Relaxed structures: Al3NPAs

In Al3NPAs, one As atom in 8 (site 2 of 2) was replaced by Ge or Se. All runs used one cell of 48 atoms, in which the atoms and the lattice relaxed.

Al3NPAs (P3m1), relaxed in PBE (VASP):
{"group": "P3m1", "cell": {"a": 3.725, "c": 17.926}, "sites": [["Al", "1b", "1/3", "2/3", 0.0156], ["Al", "1b", "1/3", "2/3", 0.3317], ["Al", "1b", "1/3", "2/3", 0.6522], ["Al", "1c", "2/3", "1/3", 0.2114], ["Al", "1c", "2/3", "1/3", 0.4568], ["Al", "1c", "2/3", "1/3", 0.834], ["As", "1b", "1/3", "2/3", 0.5138], ["As", "1c", "2/3", "1/3", 0.0718], ["N", "1b", "1/3", "2/3", 0.2292], ["N", "1c", "2/3", "1/3", 0.351], ["P", "1b", "1/3", "2/3", 0.8821], ["P", "1c", "2/3", "1/3", 0.7001]]}

Ge substituting for As (site 2 of 2) in Al3NPAs (P3m1), 1 in 8, spin-polarized, relaxed in PBE (VASP):
{"group": "P3m1", "cell": {"a": 7.435, "c": 18.034}, "sites": [["Al", "1a", 0, 0, 0.1673], ["Al", "1a", 0, 0, 0.5508], ["Al", "1a", 0, 0, 0.7756], ["Al", "1b", "1/3", "2/3", 0.3476], ["Al", "1b", "1/3", "2/3", 0.6686], ["Al", "1b", "1/3", "2/3", 0.9858], ["Al", "3d", 0.0003, 0.5002, 0.1676], ["Al", "3d", 0.3239, 0.1619, 0.9873], ["Al", "3d", 0.3312, 0.1656, 0.3487], ["Al", "3d", 0.3569, 0.1785, 0.6674], ["Al", "3d", 0.5006, 0.0013, 0.5398], ["Al", "3d", 0.506, 0.0119, 0.7914], ["As", "1b", "1/3", "2/3", 0.4845], ["As", "3d", 0.3261, 0.163, 0.4862], ["As", "3d", 0.5009, 0.0017, 0.9304], ["Ge", "1a", 0, 0, 0.916], ["N", "1a", 0, 0, 0.6564], ["N", "1b", "1/3", "2/3", 0.7703], ["N", "3d", 0.3539, 0.177, 0.7693], ["N", "3d", 0.5037, 0.0075, 0.6446], ["P", "1a", 0, 0, 0.2996], ["P", "1b", "1/3", "2/3", 0.1188], ["P", "3d", 0.3335, 0.1667, 0.1194], ["P", "3d", 0.5005, 0.0011, 0.3007]]}

Se substituting for As (site 2 of 2) in Al3NPAs (P3m1), 1 in 8, spin-polarized, relaxed in PBE (VASP):
{"group": "P3m1", "cell": {"a": 7.497, "c": 17.783}, "sites": [["Al", "1a", 0, 0, 0.166], ["Al", "1a", 0, 0, 0.549], ["Al", "1a", 0, 0, 0.7689], ["Al", "1b", "1/3", "2/3", 0.3484], ["Al", "1b", "1/3", "2/3", 0.6639], ["Al", "1b", "1/3", "2/3", 0.9852], ["Al", "3d", 0.0021, 0.501, 0.7842], ["Al", "3d", 0.333, 0.1665, 0.349], ["Al", "3d", 0.3415, 0.1707, 0.9833], ["Al", "3d", 0.3572, 0.1786, 0.6684], ["Al", "3d", 0.5004, 0.0008, 0.1663], ["Al", "3d", 0.501, 0.002, 0.5453], ["As", "1b", "1/3", "2/3", 0.49], ["As", "3d", 0.0042, 0.5021, 0.9265], ["As", "3d", 0.3302, 0.1651, 0.4886], ["N", "1a", 0, 0, 0.654], ["N", "1b", "1/3", "2/3", 0.7673], ["N", "3d", 0.3278, 0.1639, 0.7713], ["N", "3d", 0.5132, 0.0263, 0.6519], ["P", "1a", 0, 0, 0.3006], ["P", "1b", "1/3", "2/3", 0.1192], ["P", "3d", 0.3329, 0.1665, 0.1174], ["P", "3d", 0.5004, 0.0008, 0.3008], ["Se", "1a", 0, 0, 0.9286]]}

Se substituting for As (site 2 of 2) in Al3NPAs (P3m1), 1 in 8, spin-polarized, relaxed in r2SCAN (VASP):
{"group": "P3m1", "cell": {"a": 7.44, "c": 17.623}, "sites": [["Al", "1a", 0, 0, 0.1661], ["Al", "1a", 0, 0, 0.5487], ["Al", "1a", 0, 0, 0.7694], ["Al", "1b", "1/3", "2/3", 0.3478], ["Al", "1b", "1/3", "2/3", 0.6642], ["Al", "1b", "1/3", "2/3", 0.9844], ["Al", "3d", 0.0001, 0.5, 0.5456], ["Al", "3d", 0.002, 0.501, 0.7841], ["Al", "3d", 0.3331, 0.1665, 0.3498], ["Al", "3d", 0.3413, 0.1707, 0.9824], ["Al", "3d", 0.3566, 0.1783, 0.6686], ["Al", "3d", 0.5005, 0.001, 0.166], ["As", "1b", "1/3", "2/3", 0.4889], ["As", "3d", 0.004, 0.502, 0.9262], ["As", "3d", 0.3312, 0.1656, 0.4894], ["N", "1a", 0, 0, 0.6538], ["N", "1b", "1/3", "2/3", 0.7675], ["N", "3d", 0.3274, 0.1637, 0.7714], ["N", "3d", 0.5139, 0.0278, 0.6522], ["P", "1a", 0, 0, 0.3011], ["P", "1b", "1/3", "2/3", 0.1188], ["P", "3d", 0.3327, 0.1663, 0.1169], ["P", "3d", 0.5007, 0.0014, 0.3009], ["Se", "1a", 0, 0, 0.9283]]}
